Crystal record: RuAs4 (P21/c)

This crystal was derived from RuP4 (P21/c) by replacing P by As.

How was it computed?
Structure relaxed by r2SCAN in the program VASP. Also run on that structure: the hybrid HSE06 (VASP). Relaxed separately: PBE (VASP) and the machine-learned potential PET-MAD-S 1.6.

Computing times, on virtual CPUs of a shared server
Method | k-points | One run
r2SCAN (VASP) | 7×7×5 | not given
r2SCAN (GPAW) | 7×7×5 | 5 min on 8 CPUs
PBE (VASP) | 7×7×5 | not given
HSE06 (VASP) | 4×4×3 | not given
PET-MAD-S 1.6 | n/a | under 1 s on 1 CPU
One run is the wall time to compute the 10-atom cell from scratch, at fixed geometry with those k-points, plus any analysis of its bands, orbitals and charges, which differs between methods.

The HSE06 k-mesh misses a band edge, which was reached by a step of 0.12 eV along the r2SCAN bands.

Where are the atoms?
data_RuAs4
_symmetry_space_group_name_H-M 'P21/c'
_symmetry_Int_Tables_number 14
_cell_length_a 5.05
_cell_length_b 5.047
_cell_length_c 7.514
_cell_angle_alpha 90
_cell_angle_beta 99.77
_cell_angle_gamma 90
loop_
_atom_site_label
_atom_site_fract_x
_atom_site_fract_y
_atom_site_fract_z
As1 0.2 0.3069 0.248
As2 0.3701 0.6617 0.085
Ru1 0 0 0

What does the calculation predict?
Property | Method and value
Band gap (eV) | r2SCAN gives 0.27, HSE06 gives 0.71, PBE gives 0.00
Formation energy (eV/atom) | r2SCAN gives −0.222, PBE gives −0.147, PET-MAD-S 1.6 gives −0.226
Volume per atom (Å³) | r2SCAN gives 18.88, PBE gives 19.31, PET-MAD-S 1.6 gives 18.92
Bulk modulus (GPa) | PBE gives 110, PET-MAD-S 1.6 gives 121
Shear modulus (GPa) | PBE gives 66, PET-MAD-S 1.6 gives 73
Debye temperature from elasticity (K) | PBE gives 380, PET-MAD-S 1.6 gives 400
Highest TO phonon at Γ (cm⁻¹) | PBE gives 275, PET-MAD-S 1.6 gives 278

What is known of its stability?
At 0 K, PBE finds no imaginary vibration at the zone centre.